Relaxed structures: ZnSnO2

In ZnSnO2, every Sn atom was replaced by Mn, Cu or Pb. Each began in the structure of ZnSnO2, and the atoms and the lattice relaxed within its symmetry.

ZnCuO2 (P4mm), held on the lattice of ZnSnO2, relaxed in rev-vdW-DF2 (VASP):
{"group": "P4mm", "cell": {"a": 3.882, "c": 4.581}, "sites": [["Cu", "1a", 0, 0, 0.0576], ["O", "2c", 0, 0.5, 0.0053], ["Zn", "1b", 0.5, 0.5, 0.9318]]}
